YRhAl5 (P4/mmm)

This crystal was modelled from YNiAl5 (P4/mmm) by replacing Ni by Rh.

Method
r2SCAN: meta-GGA DFT, gave the structure
PBEsol: plane-wave DFT, relaxed for itself
MACE-MPA-0: machine-learned potential, relaxed for itself

Computing times, on virtual CPUs of a shared AMD EPYC server
Method | k-points | One run
r2SCAN | 10×10×6 | 44 s on 1 CPU
PBEsol | 10×10×6 | 30 s on 1 CPU
r2SCAN+rVV10 | 10×10×6 | 27 s on 1 CPU
HSE06 | 8×8×5 | 37 s on 4 CPUs
MACE-MPA-0 | n/a | under 1 s on 1 CPU
PBEsol+DMFT (w2dynamics) | 10×10×6 | not given
One run is the wall time to compute the 7-atom cell from scratch, at fixed geometry with those k-points, plus any analysis of its bands, orbitals and charges, which differs between methods. DMFT's k-points and times are for primitive cells, which can have fewer atoms, and one run covers its bands and all the iterations of its loop.

The resistivity is only the part that phonons cause in a perfect, ordered crystal, by the Boltzmann equation with harmonic phonons and no thermal expansion. In tests, half of 74 compounds measured 1.1 to 2 times r2SCAN's value, or 1.2 to 2.1 times PBEsol's, in part from their defects. A quarter measured more, carbides often several times as much, and a few about a third less than was computed. The mean over directions is the inverse of the mean conductivity, and is near a polycrystal's value. The density of states is a broadened average over interpolated bands, and can be 20% or more from the value at the Fermi level itself.

Structure
The crystal is tetragonal, P4/mmm (No. 123), with a = 4.268 Å, c = 6.905 Å. Its sites are Al 1c (1/2, 1/2, 0), 4i (0, 1/2, 0.306); Rh 1b (0, 0, 1/2); Y 1a (0, 0, 0).

Properties
Formation energy (eV/atom): r2SCAN gives −0.673, PBEsol gives −0.630, MACE-MPA-0 gives −0.621
Volume per atom (Å³): r2SCAN gives 17.97, PBEsol gives 17.74, MACE-MPA-0 gives 18.11
Resistivity from phonons at 300 K (mean over directions), in μΩ cm: r2SCAN gives 11.3, PBEsol gives 10.8
Bulk modulus (GPa): PBEsol gives 101, MACE-MPA-0 gives 103
Density of states at E_F (states/eV per atom): r2SCAN gives 0.25, PBEsol gives 0.26

It has no band gap in r2SCAN, and the states at the Fermi level are mainly Al p and Y d. It has none in HSE06 either. Dynamical mean-field theory (PBEsol+DMFT in w2dynamics; U = 4.5 eV and J = 0.67 eV on Rh d) describes the paramagnet at 600 K. Such results depend on U and J. The paramagnet is a Fermi liquid. It has a mass enhancement of 1.0 and no large unscreened d moment.

Stability
At 0 K, r2SCAN finds no imaginary vibration in a supercell of 126 atoms.